MgZnSi (P42/mmc)

This crystal was derived from Mg2Si (Fm-3m) by making a 1 + 1 superlattice of Mg and Zn (110) planes.

We optimised the atoms and lattice with plane-wave PBEsol in VASP, keeping the symmetry. For comparison we relaxed it with the hybrid HSE06 (VASP), the machine-learned potential PET-OMat-S and r2SCAN (GPAW).

Computing times, on virtual CPUs of a shared Intel Xeon server
Method | k-points | One run
PBEsol (VASP) | 8×8×6 | not given
r2SCAN (GPAW) | 8×8×6 | 18 min on 4 CPUs
OFR2 (VASP) | 8×8×6 | not given
MN12-SX (VASP) | 4×4×3 | not given
HSE06 (VASP) | 8×8×6 | not given
PET-OMat-S | n/a | under 1 s on 1 CPU
One run is the wall time to compute the 6-atom cell from scratch, at fixed geometry with those k-points, plus any analysis of its bands, orbitals and charges, which differs between methods. HSE06 (VASP) takes its exact exchange from every second k-point along each axis.

HSE06 tends to make a metal's bands too wide and its moments too large, so a GGA is often nearer to measurement. The density of states is a broadened average over interpolated bands, and can be 20% or more from the value at the Fermi level itself.

data_MgZnSi
_symmetry_space_group_name_H-M 'P42/mmc'
_symmetry_Int_Tables_number 131
_cell_length_a 4.252
_cell_length_b 4.252
_cell_length_c 6.207
_cell_angle_alpha 90
_cell_angle_beta 90
_cell_angle_gamma 90
loop_
_atom_site_label
_atom_site_fract_x
_atom_site_fract_y
_atom_site_fract_z
Zn1 0.5 0.5 0.25
Mg1 0 0 0.25
Si1 0 0.5 0

Property | PBEsol | HSE06 | PET-OMat-S | r2SCAN
Formation energy (eV/atom) | 0.003 | −0.013 | −0.004 | −0.024
Volume per atom (Å³) | 18.70 | 19.13 | 19.47 | 18.88
Bulk modulus (GPa) | 65 | n/a | 56 | 66
Density of states within 0.4 eV of E_F (states/eV per atom) | 0.19 | 0.13 | n/a | 0.17
Shear modulus (GPa) | 34 | n/a | 32 | 40
Debye temperature from elasticity (K) | 392 | n/a | 381 | 424

It has no band gap in PBEsol. It has none in HSE06 either.

At 0 K, PBEsol finds no imaginary vibration at the zone centre.